Ta2RuCo (P4/mmm)

The starting structure is that of TiRu (Pm-3m), with half of the Ru replaced by Co and Ti replaced by Ta in one ordered arrangement.

Method
We optimised the atoms and lattice with plane-wave PBEsol, keeping the symmetry. We then ran r2SCAN on the result. For comparison we relaxed it with the machine-learned potential PET-OMat-S.

Computing times, on virtual CPUs of a shared Intel Xeon (Granite Rapids) server
Method | k-points | One run
PBEsol | 13×13×6 | 90 s on 2 CPUs
r2SCAN | 13×13×6 | 82 s on 2 CPUs
PET-OMat-S | n/a | under 1 s on 1 CPU
One run is the wall time to compute the 4-atom cell from scratch, at fixed geometry with those k-points, plus any analysis of its bands, orbitals and charges, which differs between methods.

The density of states is a broadened average over interpolated bands, and can be 20% or more from the value at the Fermi level itself. Bulk Ta2RuCo was computed with parallel spins. At its relaxed geometry under PBEsol, the lower of two antiparallel starts ends about 50 meV per magnetic atom lower, so the moment, gap and stability given are not the ground state's.

Structure
The crystal is tetragonal (P4/mmm). Its primitive cell in JSON:
{"lattice_angstrom": [[3.0214, 0.0, 0.0], [0.0, 3.0214, 0.0], [0.0, 0.0, 6.4526]], "species": ["Co", "Ru", "Ta", "Ta"], "fractional": [[0.5, 0.5, 0.0], [0.5, 0.5, 0.5], [0.0, 0.0, 0.7603], [0.0, 0.0, 0.2397]]}

Properties
Property | Method and value
Formation energy (eV/atom) | PBEsol gives −0.194, PET-OMat-S gives −0.209
Spin moment per atom (μB) | PBEsol gives 0.31, r2SCAN gives 0.53
Volume per atom (Å³) | PBEsol gives 14.73, PET-OMat-S gives 15.28
Bulk modulus (GPa) | PBEsol gives 226, PET-OMat-S gives 224
Density of states at E_F (states/eV per atom) | PBEsol gives 1.10, r2SCAN gives 0.55
Shear modulus (GPa) | PBEsol gives 52, PET-OMat-S gives 44

It has no band gap in PBEsol, and the states at the Fermi level are mainly Ta d and Co d.

Stability
At 0 K, PBEsol finds it unstable in this magnetic order.